Computed properties of La2MnAlO6 (R-3)

La2MnAlO6 was derived from La2MnFeO6 (R-3; itself made from LaFeO3 by substitution) by replacing Fe by Al.

PBE: plane-wave DFT (VASP), gave the structure
PET-OMat-S: machine-learned potential, relaxed for itself

Computing times, on virtual CPUs of a shared server
Method | k-points | One run
PBE (VASP) | 7×7×7 | 3.3 min on 8 CPUs
PET-OMat-S | n/a | under 1 s on 1 CPU
One run is the wall time to compute the 10-atom cell from scratch, at fixed geometry with those k-points, plus any analysis of its bands, orbitals and charges, which differs between methods.

A machine-learned potential finds that this structure, once disturbed, distorts and gains at least 21 meV per atom. The density of states is a broadened average over interpolated bands, and can be 20% or more from the value at the Fermi level itself. PBE often misses the gap of magnetic compounds like this one. The formation energy's elemental references include antiferromagnetic fcc Mn. The spins were started parallel, and another order may lie lower.

The crystal is trigonal (R-3). Its primitive cell in extended XYZ format, in Å:
10
Lattice="2.76 1.5935 4.4432 -2.76 1.5935 4.4432 0 -3.187 4.4432" pbc="T T T"
O 0.319 -1.633 5.531
O 1.255 1.093 5.531
O -1.574 0.541 5.531
O -0.319 1.633 7.798
O -1.255 -1.093 7.798
O 1.574 -0.541 7.798
Mn 0 0 6.665
Al 0 0 0
La 0 0 3.33
La 0 0 9.999

At 0 K, PET-OMat-S finds it unstable, with imaginary vibration at the zone centre (down to 632i cm⁻¹).

Property | PBE | PET-OMat-S
Formation energy (eV/atom) | −2.940 | n/a
Spin moment per atom (μB) | 0.40 | n/a
Volume per atom (Å³) | 11.72 | 11.77
Density of states at E_F (states/eV per atom) | 0.30 | n/a

It has no band gap in PBE, and the states at the Fermi level are mainly Mn d and O p.